Relaxed structures: Cd4STe3

In Cd4STe3, every S atom was replaced by O or Se. Each began in the structure of Cd4STe3, and the atoms and the lattice relaxed within its symmetry.

Cd4STe3 (P3m1), relaxed in r2SCAN (VASP):
{"group": "P3m1", "cell": {"a": 4.523, "c": 14.793}, "sites": [["Cd", "1a", 0, 0, 0.2681], ["Cd", "1a", 0, 0, 0.7444], ["Cd", "1c", "2/3", "1/3", 0.0061], ["Cd", "1c", "2/3", "1/3", 0.4822], ["S", "1a", 0, 0, 0.4405], ["Te", "1a", 0, 0, 0.9361], ["Te", "1c", "2/3", "1/3", 0.1978], ["Te", "1c", "2/3", "1/3", 0.6747]]}

Cd4STe3 (P3m1), relaxed in TM (VASP):
{"group": "P3m1", "cell": {"a": 4.49, "c": 14.679}, "sites": [["Cd", "1a", 0, 0, 0.2688], ["Cd", "1a", 0, 0, 0.7442], ["Cd", "1c", "2/3", "1/3", 0.0064], ["Cd", "1c", "2/3", "1/3", 0.4811], ["S", "1a", 0, 0, 0.4418], ["Te", "1a", 0, 0, 0.9359], ["Te", "1c", "2/3", "1/3", 0.198], ["Te", "1c", "2/3", "1/3", 0.6739]]}

Cd4STe3 (P3m1), relaxed in HSE12 (VASP):
{"group": "P3m1", "cell": {"a": 4.518, "c": 14.778}, "sites": [["Cd", "1a", 0, 0, 0.2678], ["Cd", "1a", 0, 0, 0.7445], ["Cd", "1c", "2/3", "1/3", 0.0059], ["Cd", "1c", "2/3", "1/3", 0.4827], ["S", "1a", 0, 0, 0.4401], ["Te", "1a", 0, 0, 0.9363], ["Te", "1c", "2/3", "1/3", 0.1976], ["Te", "1c", "2/3", "1/3", 0.6751]]}

Cd4STe3 (P3m1), relaxed in HSE06 (VASP):
{"group": "P3m1", "cell": {"a": 4.527, "c": 14.807}, "sites": [["Cd", "1a", 0, 0, 0.2678], ["Cd", "1a", 0, 0, 0.7445], ["Cd", "1c", "2/3", "1/3", 0.006], ["Cd", "1c", "2/3", "1/3", 0.4827], ["S", "1a", 0, 0, 0.4401], ["Te", "1a", 0, 0, 0.9362], ["Te", "1c", "2/3", "1/3", 0.1976], ["Te", "1c", "2/3", "1/3", 0.6751]]}

Cd4OTe3 (P3m1), unstable to distortion according to a learned potential, relaxed in PBEsol (VASP):
{"group": "P3m1", "cell": {"a": 4.389, "c": 14.109}, "sites": [["Cd", "1a", 0, 0, 0.2902], ["Cd", "1a", 0, 0, 0.7365], ["Cd", "1c", "2/3", "1/3", 0.0129], ["Cd", "1c", "2/3", "1/3", 0.4619], ["O", "1a", 0, 0, 0.4421], ["Te", "1a", 0, 0, 0.9352], ["Te", "1c", "2/3", "1/3", 0.2113], ["Te", "1c", "2/3", "1/3", 0.66]]}

Cd4OTe3 (P3m1), unstable to distortion according to a learned potential, relaxed in TM (VASP):
{"group": "P3m1", "cell": {"a": 4.376, "c": 14.203}, "sites": [["Cd", "1a", 0, 0, 0.2925], ["Cd", "1a", 0, 0, 0.7363], ["Cd", "1c", "2/3", "1/3", 0.0137], ["Cd", "1c", "2/3", "1/3", 0.4602], ["O", "1a", 0, 0, 0.4442], ["Te", "1a", 0, 0, 0.9341], ["Te", "1c", "2/3", "1/3", 0.2111], ["Te", "1c", "2/3", "1/3", 0.6579]]}

Cd4OTe3 (P3m1), unstable to distortion according to a learned potential, relaxed in HSE12 (VASP):
{"group": "P3m1", "cell": {"a": 4.431, "c": 14.179}, "sites": [["Cd", "1a", 0, 0, 0.2891], ["Cd", "1a", 0, 0, 0.7363], ["Cd", "1c", "2/3", "1/3", 0.0123], ["Cd", "1c", "2/3", "1/3", 0.4637], ["O", "1a", 0, 0, 0.4397], ["Te", "1a", 0, 0, 0.9359], ["Te", "1c", "2/3", "1/3", 0.2118], ["Te", "1c", "2/3", "1/3", 0.6612]]}

Cd4OTe3 (P3m1), unstable to distortion according to a learned potential, relaxed in HSE06 (VASP):
{"group": "P3m1", "cell": {"a": 4.445, "c": 14.194}, "sites": [["Cd", "1a", 0, 0, 0.289], ["Cd", "1a", 0, 0, 0.7361], ["Cd", "1c", "2/3", "1/3", 0.0122], ["Cd", "1c", "2/3", "1/3", 0.4636], ["O", "1a", 0, 0, 0.4399], ["Te", "1a", 0, 0, 0.936], ["Te", "1c", "2/3", "1/3", 0.212], ["Te", "1c", "2/3", "1/3", 0.6613]]}

Cd4SeTe3 (P3m1), relaxed in r2SCAN (VASP):
{"group": "P3m1", "cell": {"a": 4.566, "c": 14.941}, "sites": [["Cd", "1a", 0, 0, 0.2612], ["Cd", "1a", 0, 0, 0.7466], ["Cd", "1c", "2/3", "1/3", 0.0039], ["Cd", "1c", "2/3", "1/3", 0.4888], ["Se", "1a", 0, 0, 0.4395], ["Te", "1a", 0, 0, 0.9367], ["Te", "1c", "2/3", "1/3", 0.1939], ["Te", "1c", "2/3", "1/3", 0.6795]]}

Cd4SeTe3 (P3m1), relaxed in TM (VASP):
{"group": "P3m1", "cell": {"a": 4.533, "c": 14.822}, "sites": [["Cd", "1a", 0, 0, 0.2614], ["Cd", "1a", 0, 0, 0.7465], ["Cd", "1c", "2/3", "1/3", 0.004], ["Cd", "1c", "2/3", "1/3", 0.4882], ["Se", "1a", 0, 0, 0.4402], ["Te", "1a", 0, 0, 0.9365], ["Te", "1c", "2/3", "1/3", 0.194], ["Te", "1c", "2/3", "1/3", 0.6791]]}

Cd4SeTe3 (P3m1), relaxed in HSE12 (VASP):
{"group": "P3m1", "cell": {"a": 4.562, "c": 14.921}, "sites": [["Cd", "1a", 0, 0, 0.261], ["Cd", "1a", 0, 0, 0.7465], ["Cd", "1c", "2/3", "1/3", 0.0037], ["Cd", "1c", "2/3", "1/3", 0.489], ["Se", "1a", 0, 0, 0.4394], ["Te", "1a", 0, 0, 0.9368], ["Te", "1c", "2/3", "1/3", 0.1939], ["Te", "1c", "2/3", "1/3", 0.6798]]}

Cd4SeTe3 (P3m1), relaxed in HSE06 (VASP):
{"group": "P3m1", "cell": {"a": 4.571, "c": 14.952}, "sites": [["Cd", "1a", 0, 0, 0.2609], ["Cd", "1a", 0, 0, 0.7466], ["Cd", "1c", "2/3", "1/3", 0.0037], ["Cd", "1c", "2/3", "1/3", 0.4891], ["Se", "1a", 0, 0, 0.4393], ["Te", "1a", 0, 0, 0.9368], ["Te", "1c", "2/3", "1/3", 0.1938], ["Te", "1c", "2/3", "1/3", 0.6798]]}

Cd4SeTe3 (P3m1), held on the lattice of Cd4STe3, relaxed in r2SCAN (VASP):
{"group": "P3m1", "cell": {"a": 4.523, "c": 14.794}, "sites": [["Cd", "1a", 0, 0, 0.2614], ["Cd", "1a", 0, 0, 0.7465], ["Cd", "1c", "2/3", "1/3", 0.004], ["Cd", "1c", "2/3", "1/3", 0.4884], ["Se", "1a", 0, 0, 0.44], ["Te", "1a", 0, 0, 0.9366], ["Te", "1c", "2/3", "1/3", 0.194], ["Te", "1c", "2/3", "1/3", 0.6792]]}

Cd4SeTe3 (P3m1), held on the lattice of Cd4STe3, relaxed in PBEsol (VASP):
{"group": "P3m1", "cell": {"a": 4.478, "c": 14.653}, "sites": [["Cd", "1a", 0, 0, 0.2613], ["Cd", "1a", 0, 0, 0.7467], ["Cd", "1c", "2/3", "1/3", 0.004], ["Cd", "1c", "2/3", "1/3", 0.4884], ["Se", "1a", 0, 0, 0.4401], ["Te", "1a", 0, 0, 0.9365], ["Te", "1c", "2/3", "1/3", 0.1938], ["Te", "1c", "2/3", "1/3", 0.6792]]}

Cd4SeTe3 (P3m1), held on the lattice of Cd4STe3, relaxed in TM (VASP):
{"group": "P3m1", "cell": {"a": 4.489, "c": 14.678}, "sites": [["Cd", "1a", 0, 0, 0.2617], ["Cd", "1a", 0, 0, 0.7465], ["Cd", "1c", "2/3", "1/3", 0.0042], ["Cd", "1c", "2/3", "1/3", 0.4878], ["Se", "1a", 0, 0, 0.4407], ["Te", "1a", 0, 0, 0.9364], ["Te", "1c", "2/3", "1/3", 0.194], ["Te", "1c", "2/3", "1/3", 0.6787]]}

Cd4SeTe3 (P3m1), held on the lattice of Cd4STe3, relaxed in HSE12 (VASP):
{"group": "P3m1", "cell": {"a": 4.517, "c": 14.777}, "sites": [["Cd", "1a", 0, 0, 0.2612], ["Cd", "1a", 0, 0, 0.7465], ["Cd", "1c", "2/3", "1/3", 0.0039], ["Cd", "1c", "2/3", "1/3", 0.4886], ["Se", "1a", 0, 0, 0.4398], ["Te", "1a", 0, 0, 0.9366], ["Te", "1c", "2/3", "1/3", 0.1939], ["Te", "1c", "2/3", "1/3", 0.6794]]}

Cd4SeTe3 (P3m1), held on the lattice of Cd4STe3, relaxed in HSE06 (VASP):
{"group": "P3m1", "cell": {"a": 4.527, "c": 14.807}, "sites": [["Cd", "1a", 0, 0, 0.2612], ["Cd", "1a", 0, 0, 0.7466], ["Cd", "1c", "2/3", "1/3", 0.0038], ["Cd", "1c", "2/3", "1/3", 0.4887], ["Se", "1a", 0, 0, 0.4398], ["Te", "1a", 0, 0, 0.9366], ["Te", "1c", "2/3", "1/3", 0.1938], ["Te", "1c", "2/3", "1/3", 0.6795]]}
